Relaxed structures: TiMoFe

In TiMoFe, a fraction x of the Mo atoms was replaced by Nb. Every composition used one cell of 12 atoms with 4 of these sites, and the atoms and the lattice relaxed.

TiMoFe (Imma), relaxed in r2SCAN (VASP):
{"group": "Imma", "cell": {"a": 5.038, "b": 5.115, "c": 6.701}, "sites": [["Fe", "4a", 0, 0, 0], ["Mo", "4d", 0.25, 0.25, 0.75], ["Ti", "4e", 0, 0.25, 0.3698]]}

Ti4NbMo3Fe4 (P2/m), relaxed in PBEsol (Quantum ESPRESSO):
{"group": "P2/m", "cell": {"a": 5.078, "b": 5.073, "c": 6.651, "beta": 90.09}, "sites": [["Fe", "4o", 0.2465, 0.2511, 0.2484], ["Mo", "1b", 0, 0.5, 0], ["Mo", "1c", 0, 0, 0.5], ["Mo", "1e", 0.5, 0.5, 0], ["Nb", "1g", 0.5, 0, 0.5], ["Ti", "2m", 0.2477, 0, 0.8863], ["Ti", "2n", 0.2461, 0.5, 0.6199]]}

Ti2NbMoFe2 (C2/m), relaxed in r2SCAN (VASP):
{"group": "C2/m", "cell": {"a": 8.398, "b": 5.163, "c": 5.245, "beta": 128.63}, "sites": [["Fe", "4e", 0.25, 0.25, 0], ["Mo", "2d", 0, 0.5, 0.5], ["Nb", "2b", 0, 0.5, 0], ["Ti", "4i", 0.1114, 0, 0.362]]}

Ti2NbMoFe2 (C2/m), relaxed in PBEsol (Quantum ESPRESSO):
{"group": "C2/m", "cell": {"a": 8.375, "b": 5.093, "c": 5.175, "beta": 128.1}, "sites": [["Fe", "4e", 0.25, 0.25, 0], ["Mo", "2d", 0, 0.5, 0.5], ["Nb", "2b", 0, 0.5, 0], ["Ti", "4i", 0.1132, 0, 0.3644]]}

Ti4Nb3MoFe4 (P2/m), relaxed in PBEsol (Quantum ESPRESSO):
{"group": "P2/m", "cell": {"a": 5.291, "b": 5.114, "c": 6.519, "beta": 90.04}, "sites": [["Fe", "4o", 0.2456, 0.2484, 0.2517], ["Mo", "1c", 0, 0, 0.5], ["Nb", "1b", 0, 0.5, 0], ["Nb", "1e", 0.5, 0.5, 0], ["Nb", "1g", 0.5, 0, 0.5], ["Ti", "2m", 0.2464, 0, 0.8866], ["Ti", "2n", 0.246, 0.5, 0.6061]]}
